Relaxed structures: Ba5Mg4Ga

Films of Ba5Mg4Ga were cut with (110) or (101) faces. Each has the bulk's composition, and bare surfaces. Indices refer to the conventional cell of the ordered crystal (P4/mmm). On the cubic axes of the simpler crystal in which Mg and Ga aren't told apart, (110) is of the type {110} and (101) is of the type {510}. The in-plane lattice was held at the bulk's, and all atoms relaxed.

Ba5Mg4Ga (P4/mmm), relaxed in PBEsol:
{"group": "P4/mmm", "cell": {"a": 4.143, "c": 21.842}, "sites": [["Ba", "1a", 0, 0, 0], ["Ba", "2g", 0, 0, 0.2061], ["Ba", "2g", 0, 0, 0.4134], ["Ga", "1d", 0.5, 0.5, 0.5], ["Mg", "2h", 0.5, 0.5, 0.1028], ["Mg", "2h", 0.5, 0.5, 0.3081]]}

The (110) surface of Ba5Mg4Ga (P4/mmm), 8.8 Å film, relaxed in r2SCAN:
30
Lattice="22.2372 0 0 0 6.0069 0 0 0 18.8591" pbc="T T F"
Ba 0 3.003 6.319
Ba 4.538 3.003 6.325
Ba 17.699 3.003 6.325
Ba 9.183 3.003 6.519
Ba 13.054 3.003 6.519
Mg 2.242 0 6.64
Mg 19.995 0 6.64
Mg 6.836 0 6.719
Ga 11.119 0 6.66
Mg 15.401 0 6.719
Ba 0 0 9.43
Ba 4.507 0 9.43
Ba 9.196 0 9.43
Ba 13.041 0 9.43
Ba 17.73 0 9.43
Mg 2.28 3.003 9.43
Mg 6.751 3.003 9.43
Ga 11.119 3.003 9.43
Mg 15.486 3.003 9.43
Mg 19.957 3.003 9.43
Mg 6.836 0 12.14
Mg 15.401 0 12.14
Mg 2.242 0 12.219
Ga 11.119 0 12.199
Mg 19.995 0 12.219
Ba 9.183 3.003 12.34
Ba 13.054 3.003 12.34
Ba 0 3.003 12.54
Ba 4.538 3.003 12.534
Ba 17.699 3.003 12.534

The (110) surface of Ba5Mg4Ga (P4/mmm), 8.8 Å film, relaxed in PBEsol:
30
Lattice="21.8419 0 0 0 5.8585 0 0 0 18.8591" pbc="T T F"
Ba 0 2.929 6.36
Ba 4.46 2.929 6.368
Ba 17.382 2.929 6.368
Ba 9.018 2.929 6.563
Ba 12.824 2.929 6.563
Mg 2.212 0 6.712
Ga 10.921 0 6.728
Mg 19.63 0 6.712
Mg 6.715 0 6.769
Mg 15.127 0 6.769
Ba 0 0 9.43
Ba 4.432 0 9.43
Ba 9.019 0 9.43
Ba 12.823 0 9.43
Ba 17.41 0 9.43
Mg 2.239 2.929 9.43
Mg 6.638 2.929 9.43
Ga 10.921 2.929 9.43
Mg 15.203 2.929 9.43
Mg 19.603 2.929 9.43
Mg 2.212 0 12.147
Mg 6.715 0 12.09
Ga 10.921 0 12.131
Mg 15.127 0 12.09
Mg 19.63 0 12.147
Ba 9.018 2.929 12.296
Ba 12.824 2.929 12.296
Ba 0 2.929 12.499
Ba 4.46 2.929 12.491
Ba 17.382 2.929 12.491

The (101) surface of Ba5Mg4Ga (P4/mmm), 8.1 Å film, relaxed in r2SCAN:
20
Lattice="22.6392 0 0 0 4.2475 0 0 0 20.4355" pbc="T T F"
Mg 2.189 2.124 6.356
Mg 5.372 2.124 6.527
Ba 12.432 0 7.098
Ba 16.975 0 7.682
Ba 21.82 0 8.036
Ba 8.292 0 8.679
Ba 3.638 0 8.873
Ga 10.987 2.124 9.186
Mg 14.195 2.124 9.435
Mg 19.311 2.124 9.803
Mg 0.969 2.124 10.632
Mg 6.085 2.124 11.001
Ga 9.293 2.124 11.25
Ba 16.642 0 11.562
Ba 11.988 0 11.757
Ba 21.099 0 12.399
Ba 3.305 0 12.754
Ba 7.848 0 13.338
Mg 14.908 2.124 13.909
Mg 18.091 2.124 14.079

The (101) surface of Ba5Mg4Ga (P4/mmm), 8.1 Å film, relaxed in PBEsol:
20
Lattice="22.2313 0 0 0 4.1426 0 0 0 20.4355" pbc="T T F"
Mg 2.095 2.071 6.506
Mg 5.31 2.071 6.608
Ba 12.229 0 7.104
Ba 16.681 0 7.736
Ba 21.361 0 8.077
Ba 8.142 0 8.693
Ba 3.617 0 8.907
Ga 10.813 2.071 9.182
Mg 13.945 2.071 9.454
Mg 18.942 2.071 9.888
Mg 0.973 2.071 10.547
Mg 5.97 2.071 10.981
Ga 9.101 2.071 11.254
Ba 16.298 0 11.529
Ba 11.773 0 11.743
Ba 20.785 0 12.359
Ba 3.233 0 12.7
Ba 7.685 0 13.332
Mg 14.604 2.071 13.828
Mg 17.819 2.071 13.93
